Relaxed structures: Mo3WS5Se3

One point defect at a time was put into Mo3WS5Se3: Se vacancy (site 2 of 3); S-on-Se antisite (site 2 of 3); W-on-Mo antisite (site 3 of 3). The perfect cell has 36 atoms. Its lattice was held, and the atoms relaxed.

Mo3WS5Se3 (P3m1), relaxed in PBE+D3(BJ) (GPAW):
{"group": "P3m1", "cell": {"a": 3.195, "c": 24.625}, "sites": [["Mo", "1b", "1/3", "2/3", 0.1235], ["Mo", "1b", "1/3", "2/3", 0.6203], ["Mo", "1c", "2/3", "1/3", 0.8719], ["S", "1b", "1/3", "2/3", 0.3135], ["S", "1b", "1/3", "2/3", 0.4404], ["S", "1b", "1/3", "2/3", 0.8095], ["S", "1c", "2/3", "1/3", 0.0612], ["S", "1c", "2/3", "1/3", 0.5579], ["Se", "1b", "1/3", "2/3", 0.9416], ["Se", "1c", "2/3", "1/3", 0.1933], ["Se", "1c", "2/3", "1/3", 0.69], ["W", "1c", "2/3", "1/3", 0.3769]]}

A neutral Se vacancy (site 2 of 3) in Mo3WS5Se3 (P3m1), 36-atom cell, relaxed in PBE+D3(BJ) (GPAW):
{"group": "P31m", "cell": {"a": 5.533, "c": 24.625}, "sites": [["Mo", "1a", 0, 0, 0.8715], ["Mo", "2b", "1/3", "2/3", 0.8715], ["Mo", "3c", 0, 0.329, 0.6209], ["Mo", "3c", 0, 0.3333, 0.1233], ["S", "1a", 0, 0, 0.0609], ["S", "1a", 0, 0, 0.5594], ["S", "2b", "1/3", "2/3", 0.0609], ["S", "2b", "1/3", "2/3", 0.5588], ["S", "3c", 0, 0.3329, 0.8091], ["S", "3c", 0, 0.3332, 0.4403], ["S", "3c", 0, 0.3334, 0.3134], ["Se", "1a", 0, 0, 0.193], ["Se", "2b", "1/3", "2/3", 0.193], ["Se", "2b", "1/3", "2/3", 0.6908], ["Se", "3c", 0, 0.3334, 0.9412], ["W", "1a", 0, 0, 0.3768], ["W", "2b", "1/3", "2/3", 0.3768]]}

A neutral S-on-Se antisite (site 2 of 3) in Mo3WS5Se3 (P3m1), 36-atom cell, relaxed in PBE+D3(BJ) (GPAW):
{"group": "P31m", "cell": {"a": 5.533, "c": 24.625}, "sites": [["Mo", "1a", 0, 0, 0.8713], ["Mo", "2b", "1/3", "2/3", 0.8712], ["Mo", "3c", 0, 0.33, 0.6215], ["Mo", "3c", 0, 0.3333, 0.1234], ["S", "1a", 0, 0, 0.061], ["S", "1a", 0, 0, 0.558], ["S", "1a", 0, 0, 0.6846], ["S", "2b", "1/3", "2/3", 0.061], ["S", "2b", "1/3", "2/3", 0.5594], ["S", "3c", 0, 0.3327, 0.8088], ["S", "3c", 0, 0.3333, 0.314], ["S", "3c", 0, 0.3334, 0.4408], ["Se", "1a", 0, 0, 0.1931], ["Se", "2b", "1/3", "2/3", 0.1931], ["Se", "2b", "1/3", "2/3", 0.6911], ["Se", "3c", 0, 0.3335, 0.941], ["W", "1a", 0, 0, 0.3774], ["W", "2b", "1/3", "2/3", 0.3773]]}

A neutral W-on-Mo antisite (site 3 of 3) in Mo3WS5Se3 (P3m1), 36-atom cell, relaxed in PBE+D3(BJ) (GPAW):
{"group": "P31m", "cell": {"a": 5.533, "c": 24.625}, "sites": [["Mo", "2b", "1/3", "2/3", 0.8721], ["Mo", "3c", 0, 0.3333, 0.1236], ["Mo", "3c", 0, 0.3333, 0.6202], ["S", "1a", 0, 0, 0.0612], ["S", "1a", 0, 0, 0.5578], ["S", "2b", "1/3", "2/3", 0.0612], ["S", "2b", "1/3", "2/3", 0.5578], ["S", "3c", 0, 0.333, 0.8095], ["S", "3c", 0, "1/3", 0.4403], ["S", "3c", 0, 0.3333, 0.3135], ["Se", "1a", 0, 0, 0.1933], ["Se", "1a", 0, 0, 0.6899], ["Se", "2b", "1/3", "2/3", 0.1933], ["Se", "2b", "1/3", "2/3", 0.6899], ["Se", "3c", 0, 0.3337, 0.9419], ["W", "1a", 0, 0, 0.3769], ["W", "1a", 0, 0, 0.8718], ["W", "2b", "1/3", "2/3", 0.3769]]}
